Crystal record: Ba10MgCd (I4/mmm)

This crystal was derived from Ca5Mg (P4/mmm) by replacing 50% of the Mg by Cd in an ordered pattern, then replacing Ca by Ba.

Our DFT code relaxed the cell in PBEsol, with our DFT code's soft PAW datasets, plane waves to 420 eV, Gaussian smearing of 0.1 eV. A copy was also relaxed with the hybrid HSE06 (our DFT code), the machine-learned potential MACE-MPA-0 and r2SCAN (our DFT code).

Computing times, on virtual CPUs of a shared AMD EPYC server
Method | k-points | One run
PBEsol (our DFT code) | 5×5×5 | 83 s on 1 CPU
r2SCAN (our DFT code) | 5×5×5 | 60 s on 2 CPUs
v2-sregTM (VASP) | 5×5×5 | not given
HSE06 (our DFT code) | 5×5×5 | 44 s on 16 CPUs
MACE-MPA-0 | n/a | under 1 s on 1 CPU
One run is the wall time to compute the 12-atom cell from scratch, at fixed geometry with those k-points, plus any analysis of its bands, orbitals and charges, which differs between methods.

The crystal is tetragonal, I4/mmm (No. 139), with a = 6.062 Å, c = 33.528 Å. Its sites are Cd 2b (0, 0, 1/2); Mg 2a (0, 0, 0); Ba 4d (0, 1/2, 1/4), 8g (0, 1/2, 0.0589), 4e (0, 0, 0.3440), 4e (0, 0, 0.1554).

At 0 K, PBEsol finds no imaginary vibration at the zone centre.

Property | PBEsol | HSE06 | MACE-MPA-0 | r2SCAN
Formation energy (eV/atom) | −0.048 | −0.053 | −0.056 | −0.045
Volume per atom (Å³) | 51.33 | 58.79 | 55.15 | 57.72
Bulk modulus (GPa) | 10 | n/a | 12 | 10
Shear modulus (GPa) | 7 | n/a | 7 | 6
Debye temperature from elasticity (K) | 119 | n/a | 117 | 106
Highest TO phonon at Γ (cm⁻¹) | 155 | n/a | 145 | 149

It has no band gap in PBEsol. It has none in HSE06 either.